Relaxed structures: K2Na2MgZn3P4

A uniaxial stress strained K2Na2MgZn3P4 along [100]. Positive strain is tensile. Indices refer to the conventional cell of the ordered crystal (Fmm2). On the tetragonal axes of the simpler crystal in which Zn and Mg aren't told apart, [100] is of the type <100>. The atoms and the rest of the lattice relaxed, so that the only stress is the imposed one.

K2Na2MgZn3P4 (Fmm2), relaxed in HSE06 (our DFT code):
{"group": "Fmm2", "cell": {"a": 8.324, "b": 8.361, "c": 15.11}, "sites": [["K", "8d", 0.2474, 0, 0.2469], ["Mg", "4a", 0, 0, 0.5618], ["Na", "8c", 0, 0.2423, 0.9059], ["P", "8c", 0, 0.246, 0.1558], ["P", "8d", 0.2457, 0, 0.9652], ["Zn", "4a", 0, 0, 0.0644], ["Zn", "8b", 0.25, 0.25, 0.0634]]}

K2Na2MgZn3P4 (Fmm2), relaxed in PBEsol+U (VASP):
{"group": "Fmm2", "cell": {"a": 8.202, "b": 8.237, "c": 14.821}, "sites": [["K", "8d", 0.249, 0, 0.2469], ["Mg", "4a", 0, 0, 0.5626], ["Na", "8c", 0, 0.2448, 0.9031], ["P", "8c", 0, 0.2429, 0.1562], ["P", "8d", 0.2424, 0, 0.9668], ["Zn", "4a", 0, 0, 0.0644], ["Zn", "8b", 0.25, 0.25, 0.0638]]}

K2Na2MgZn3P4 (Fmm2), relaxed in GAM (VASP):
{"group": "Fmm2", "cell": {"a": 8.296, "b": 8.36, "c": 15.481}, "sites": [["K", "8d", 0.2477, 0, 0.2471], ["Mg", "4a", 0, 0, 0.5608], ["Na", "8c", 0, 0.244, 0.9119], ["P", "8c", 0, 0.2463, 0.1516], ["P", "8d", 0.2471, 0, 0.9649], ["Zn", "4a", 0, 0, 0.0633], ["Zn", "8b", 0.25, 0.25, 0.0628]]}

K2Na2MgZn3P4 (Fmm2), relaxed in r2SCAN+D3(BJ)-ATM (our DFT code):
{"group": "Fmm2", "cell": {"a": 8.257, "b": 8.284, "c": 14.793}, "sites": [["K", "8d", 0.2477, 0, 0.2473], ["Mg", "4a", 0, 0, 0.5623], ["Na", "8c", 0, 0.2427, 0.9019], ["P", "8c", 0, 0.2456, 0.1584], ["P", "8d", 0.2448, 0, 0.9651], ["Zn", "4a", 0, 0, 0.0651], ["Zn", "8b", 0.25, 0.25, 0.064]]}

K2Na2MgZn3P4 (Fmm2), relaxed in LDA (SIESTA):
{"group": "Fmm2", "cell": {"a": 8.132, "b": 8.162, "c": 14.582}, "sites": [["K", "8d", 0.2486, 0, 0.2468], ["Mg", "4a", 0, 0, 0.5631], ["Na", "8c", 0, 0.2438, 0.902], ["P", "8c", 0, 0.2446, 0.1612], ["P", "8d", 0.2443, 0, 0.963], ["Zn", "4a", 0, 0, 0.0644], ["Zn", "8b", 0.25, 0.25, 0.0635]]}

K2Na2MgZn3P4 (Fmm2), +1% uniaxial strain along [100], relaxed in HSE06 (our DFT code):
{"group": "Fmm2", "cell": {"a": 8.357, "b": 8.407, "c": 15.016}, "sites": [["K", "8c", 0, 0.2471, 0.2533], ["Mg", "4a", 0, 0, 0.9382], ["Na", "8d", 0.2415, 0, 0.5952], ["P", "8c", 0, 0.2456, 0.5344], ["P", "8d", 0.2461, 0, 0.3436], ["Zn", "4a", 0, 0, 0.435], ["Zn", "8b", 0.25, 0.25, 0.4366]]}

K2Na2MgZn3P4 (Fmm2), +1% uniaxial strain along [100], relaxed in PBEsol (our DFT code):
{"group": "Fmm2", "cell": {"a": 8.265, "b": 8.319, "c": 14.796}, "sites": [["K", "8c", 0, 0.2476, 0.2538], ["Mg", "4a", 0, 0, 0.9377], ["Na", "8d", 0.2424, 0, 0.5979], ["P", "8c", 0, 0.2439, 0.5344], ["P", "8d", 0.2448, 0, 0.3414], ["Zn", "4a", 0, 0, 0.4347], ["Zn", "8b", 0.25, 0.25, 0.4361]]}

K2Na2MgZn3P4 (Fmm2), +1% uniaxial strain along [100], relaxed in r2SCAN (our DFT code):
{"group": "Fmm2", "cell": {"a": 8.324, "b": 8.374, "c": 14.943}, "sites": [["K", "8c", 0, 0.2472, 0.2535], ["Mg", "4a", 0, 0, 0.9382], ["Na", "8d", 0.2413, 0, 0.5957], ["P", "8c", 0, 0.2449, 0.534], ["P", "8d", 0.2455, 0, 0.3434], ["Zn", "4a", 0, 0, 0.4348], ["Zn", "8b", 0.25, 0.25, 0.4365]]}

K2Na2MgZn3P4 (Fmm2), +1% uniaxial strain along [100], relaxed in PBEsol+U (VASP):
{"group": "Fmm2", "cell": {"a": 8.234, "b": 8.284, "c": 14.723}, "sites": [["K", "8c", 0, 0.2487, 0.2533], ["Mg", "4a", 0, 0, 0.9376], ["Na", "8d", 0.2438, 0, 0.5981], ["P", "8c", 0, 0.2422, 0.5327], ["P", "8d", 0.243, 0, 0.3432], ["Zn", "4a", 0, 0, 0.435], ["Zn", "8b", 0.25, 0.25, 0.4361]]}

K2Na2MgZn3P4 (Fmm2), +1% uniaxial strain along [100], relaxed in r2SCAN+D3(BJ)-ATM (our DFT code):
{"group": "Fmm2", "cell": {"a": 8.28, "b": 8.339, "c": 14.705}, "sites": [["K", "8c", 0, 0.2475, 0.253], ["Mg", "4a", 0, 0, 0.9378], ["Na", "8d", 0.2418, 0, 0.5992], ["P", "8c", 0, 0.2447, 0.5344], ["P", "8d", 0.2457, 0, 0.341], ["Zn", "4a", 0, 0, 0.4343], ["Zn", "8b", 0.25, 0.25, 0.436]]}

K2Na2MgZn3P4 (Fmm2), +1% uniaxial strain along [100], relaxed in LDA (SIESTA):
{"group": "Fmm2", "cell": {"a": 8.159, "b": 8.213, "c": 14.499}, "sites": [["K", "8c", 0, 0.2484, 0.2535], ["Mg", "4a", 0, 0, 0.937], ["Na", "8d", 0.243, 0, 0.599], ["P", "8c", 0, 0.244, 0.5365], ["P", "8d", 0.2447, 0, 0.3383], ["Zn", "4a", 0, 0, 0.4353], ["Zn", "8b", 0.25, 0.25, 0.4363]]}

K2Na2MgZn3P4 (Fmm2), +2% uniaxial strain along [100], relaxed in HSE06 (our DFT code):
{"group": "Fmm2", "cell": {"a": 8.353, "b": 8.49, "c": 14.919}, "sites": [["K", "8c", 0, 0.2469, 0.2535], ["Mg", "4a", 0, 0, 0.9382], ["Na", "8d", 0.2405, 0, 0.5965], ["P", "8c", 0, 0.2455, 0.5339], ["P", "8d", 0.2462, 0, 0.343], ["Zn", "4a", 0, 0, 0.4343], ["Zn", "8b", 0.25, 0.25, 0.4366]]}

K2Na2MgZn3P4 (Fmm2), +2% uniaxial strain along [100], relaxed in PBEsol (our DFT code):
{"group": "Fmm2", "cell": {"a": 8.262, "b": 8.401, "c": 14.702}, "sites": [["K", "8c", 0, 0.2474, 0.254], ["Mg", "4a", 0, 0, 0.9378], ["Na", "8d", 0.2414, 0, 0.5991], ["P", "8c", 0, 0.2437, 0.5339], ["P", "8d", 0.245, 0, 0.3408], ["Zn", "4a", 0, 0, 0.4341], ["Zn", "8b", 0.25, 0.25, 0.436]]}

K2Na2MgZn3P4 (Fmm2), +2% uniaxial strain along [100], relaxed in r2SCAN (our DFT code):
{"group": "Fmm2", "cell": {"a": 8.32, "b": 8.456, "c": 14.849}, "sites": [["K", "8c", 0, 0.247, 0.2538], ["Mg", "4a", 0, 0, 0.9382], ["Na", "8d", 0.2403, 0, 0.5969], ["P", "8c", 0, 0.2447, 0.5336], ["P", "8d", 0.2456, 0, 0.3428], ["Zn", "4a", 0, 0, 0.4341], ["Zn", "8b", 0.25, 0.25, 0.4365]]}

K2Na2MgZn3P4 (Fmm2), +2% uniaxial strain along [100], relaxed in PBEsol+U (VASP):
{"group": "Fmm2", "cell": {"a": 8.232, "b": 8.366, "c": 14.63}, "sites": [["K", "8c", 0, 0.2485, 0.2535], ["Mg", "4a", 0, 0, 0.9377], ["Na", "8d", 0.2428, 0, 0.5992], ["P", "8c", 0, 0.242, 0.5322], ["P", "8d", 0.2432, 0, 0.3426], ["Zn", "4a", 0, 0, 0.4345], ["Zn", "8b", 0.25, 0.25, 0.4361]]}

K2Na2MgZn3P4 (Fmm2), +2% uniaxial strain along [100], relaxed in r2SCAN+D3(BJ)-ATM (our DFT code):
{"group": "Fmm2", "cell": {"a": 8.277, "b": 8.422, "c": 14.618}, "sites": [["K", "8c", 0, 0.2473, 0.2532], ["Mg", "4a", 0, 0, 0.9379], ["Na", "8d", 0.2409, 0, 0.6003], ["P", "8c", 0, 0.2445, 0.534], ["P", "8d", 0.2458, 0, 0.3404], ["Zn", "4a", 0, 0, 0.4337], ["Zn", "8b", 0.25, 0.25, 0.436]]}

K2Na2MgZn3P4 (Fmm2), +2% uniaxial strain along [100], relaxed in LDA (SIESTA):
{"group": "Fmm2", "cell": {"a": 8.156, "b": 8.295, "c": 14.419}, "sites": [["K", "8c", 0, 0.2481, 0.2538], ["Mg", "4a", 0, 0, 0.9371], ["Na", "8d", 0.2422, 0, 0.6], ["P", "8c", 0, 0.2438, 0.5361], ["P", "8d", 0.2448, 0, 0.3377], ["Zn", "4a", 0, 0, 0.4349], ["Zn", "8b", 0.25, 0.25, 0.4362]]}

K2Na2MgZn3P4 (Fmm2), +3% uniaxial strain along [100], relaxed in HSE06 (our DFT code):
{"group": "Fmm2", "cell": {"a": 8.35, "b": 8.573, "c": 14.821}, "sites": [["K", "8c", 0, 0.2467, 0.2536], ["Mg", "4a", 0, 0, 0.9382], ["Na", "8d", 0.2396, 0, 0.5978], ["P", "8c", 0, 0.2453, 0.5335], ["P", "8d", 0.2464, 0, 0.3423], ["Zn", "4a", 0, 0, 0.4336], ["Zn", "8b", 0.25, 0.25, 0.4366]]}

K2Na2MgZn3P4 (Fmm2), +3% uniaxial strain along [100], relaxed in PBEsol (our DFT code):
{"group": "Fmm2", "cell": {"a": 8.259, "b": 8.484, "c": 14.611}, "sites": [["K", "8c", 0, 0.2471, 0.2542], ["Mg", "4a", 0, 0, 0.9378], ["Na", "8d", 0.2405, 0, 0.6002], ["P", "8c", 0, 0.2436, 0.5334], ["P", "8d", 0.2451, 0, 0.3402], ["Zn", "4a", 0, 0, 0.4335], ["Zn", "8b", 0.25, 0.25, 0.436]]}

K2Na2MgZn3P4 (Fmm2), +3% uniaxial strain along [100], relaxed in r2SCAN (our DFT code):
{"group": "Fmm2", "cell": {"a": 8.317, "b": 8.539, "c": 14.755}, "sites": [["K", "8c", 0, 0.2468, 0.254], ["Mg", "4a", 0, 0, 0.9382], ["Na", "8d", 0.2393, 0, 0.5981], ["P", "8c", 0, 0.2446, 0.5331], ["P", "8d", 0.2457, 0, 0.3422], ["Zn", "4a", 0, 0, 0.4333], ["Zn", "8b", 0.25, 0.25, 0.4366]]}

K2Na2MgZn3P4 (Fmm2), +3% uniaxial strain along [100], relaxed in PBEsol+U (VASP):
{"group": "Fmm2", "cell": {"a": 8.229, "b": 8.448, "c": 14.537}, "sites": [["K", "8c", 0, 0.2481, 0.2537], ["Mg", "4a", 0, 0, 0.9378], ["Na", "8d", 0.2417, 0, 0.6004], ["P", "8c", 0, 0.2419, 0.5316], ["P", "8d", 0.2433, 0, 0.342], ["Zn", "4a", 0, 0, 0.4339], ["Zn", "8b", 0.25, 0.25, 0.4361]]}

K2Na2MgZn3P4 (Fmm2), +3% uniaxial strain along [100], relaxed in GAM (VASP):
{"group": "Fmm2", "cell": {"a": 8.336, "b": 8.545, "c": 15.237}, "sites": [["K", "8c", 0, 0.2472, 0.2534], ["Mg", "4a", 0, 0, 0.9391], ["Na", "8d", 0.2411, 0, 0.5907], ["P", "8c", 0, 0.2476, 0.5342], ["P", "8d", 0.2467, 0, 0.3469], ["Zn", "4a", 0, 0, 0.4331], ["Zn", "8b", 0.25, 0.25, 0.4385]]}

K2Na2MgZn3P4 (Fmm2), +3% uniaxial strain along [100], relaxed in r2SCAN+D3(BJ)-ATM (our DFT code):
{"group": "Fmm2", "cell": {"a": 8.273, "b": 8.504, "c": 14.534}, "sites": [["K", "8c", 0, 0.247, 0.2535], ["Mg", "4a", 0, 0, 0.9379], ["Na", "8d", 0.2399, 0, 0.6014], ["P", "8c", 0, 0.2444, 0.5335], ["P", "8d", 0.246, 0, 0.3398], ["Zn", "4a", 0, 0, 0.433], ["Zn", "8b", 0.25, 0.25, 0.4361]]}

K2Na2MgZn3P4 (Fmm2), +3% uniaxial strain along [100], relaxed in LDA (SIESTA):
{"group": "Fmm2", "cell": {"a": 8.154, "b": 8.376, "c": 14.341}, "sites": [["K", "8c", 0, 0.2478, 0.2541], ["Mg", "4a", 0, 0, 0.9372], ["Na", "8d", 0.2412, 0, 0.6009], ["P", "8c", 0, 0.2436, 0.5356], ["P", "8d", 0.2449, 0, 0.3372], ["Zn", "4a", 0, 0, 0.4344], ["Zn", "8b", 0.25, 0.25, 0.4361]]}

K2Na2MgZn3P4 (Fmm2), +3% uniaxial strain along [100], other dimensions held, relaxed in HSE06 (our DFT code):
{"group": "Fmm2", "cell": {"a": 8.361, "b": 8.573, "c": 15.11}, "sites": [["K", "8c", 0, 0.2466, 0.2542], ["Mg", "4a", 0, 0, 0.9387], ["Na", "8d", 0.2396, 0, 0.5934], ["P", "8c", 0, 0.2457, 0.5334], ["P", "8d", 0.2462, 0, 0.345], ["Zn", "4a", 0, 0, 0.4342], ["Zn", "8b", 0.25, 0.25, 0.4373]]}

K2Na2MgZn3P4 (Fmm2), +3% uniaxial strain along [100], other dimensions held, relaxed in PBEsol (our DFT code):
{"group": "Fmm2", "cell": {"a": 8.269, "b": 8.484, "c": 14.889}, "sites": [["K", "8c", 0, 0.2471, 0.2547], ["Mg", "4a", 0, 0, 0.9381], ["Na", "8d", 0.2405, 0, 0.5963], ["P", "8c", 0, 0.2439, 0.5332], ["P", "8d", 0.2448, 0, 0.3427], ["Zn", "4a", 0, 0, 0.4341], ["Zn", "8b", 0.25, 0.25, 0.4366]]}

K2Na2MgZn3P4 (Fmm2), +3% uniaxial strain along [100], other dimensions held, relaxed in r2SCAN (our DFT code):
{"group": "Fmm2", "cell": {"a": 8.328, "b": 8.539, "c": 15.038}, "sites": [["K", "8c", 0, 0.2468, 0.2545], ["Mg", "4a", 0, 0, 0.9386], ["Na", "8d", 0.2393, 0, 0.594], ["P", "8c", 0, 0.2449, 0.533], ["P", "8d", 0.2455, 0, 0.3448], ["Zn", "4a", 0, 0, 0.4339], ["Zn", "8b", 0.25, 0.25, 0.4372]]}

K2Na2MgZn3P4 (Fmm2), +3% uniaxial strain along [100], other dimensions held, relaxed in PBEsol+U (VASP):
{"group": "Fmm2", "cell": {"a": 8.237, "b": 8.448, "c": 14.82}, "sites": [["K", "8c", 0, 0.2481, 0.2543], ["Mg", "4a", 0, 0, 0.9381], ["Na", "8d", 0.2418, 0, 0.5964], ["P", "8c", 0, 0.2423, 0.5315], ["P", "8d", 0.2431, 0, 0.3445], ["Zn", "4a", 0, 0, 0.4345], ["Zn", "8b", 0.25, 0.25, 0.4367]]}

K2Na2MgZn3P4 (Fmm2), +3% uniaxial strain along [100], other dimensions held, relaxed in r2SCAN+D3(BJ)-ATM (our DFT code):
{"group": "Fmm2", "cell": {"a": 8.284, "b": 8.504, "c": 14.792}, "sites": [["K", "8c", 0, 0.247, 0.2537], ["Mg", "4a", 0, 0, 0.9383], ["Na", "8d", 0.24, 0, 0.5978], ["P", "8c", 0, 0.2447, 0.5334], ["P", "8d", 0.2457, 0, 0.3422], ["Zn", "4a", 0, 0, 0.4336], ["Zn", "8b", 0.25, 0.25, 0.4366]]}

K2Na2MgZn3P4 (Fmm2), +3% uniaxial strain along [100], other dimensions held, relaxed in LDA (SIESTA):
{"group": "Fmm2", "cell": {"a": 8.163, "b": 8.376, "c": 14.582}, "sites": [["K", "8c", 0, 0.2478, 0.2542], ["Mg", "4a", 0, 0, 0.9376], ["Na", "8d", 0.2413, 0, 0.5977], ["P", "8c", 0, 0.2439, 0.5355], ["P", "8d", 0.2447, 0, 0.3394], ["Zn", "4a", 0, 0, 0.435], ["Zn", "8b", 0.25, 0.25, 0.4366]]}
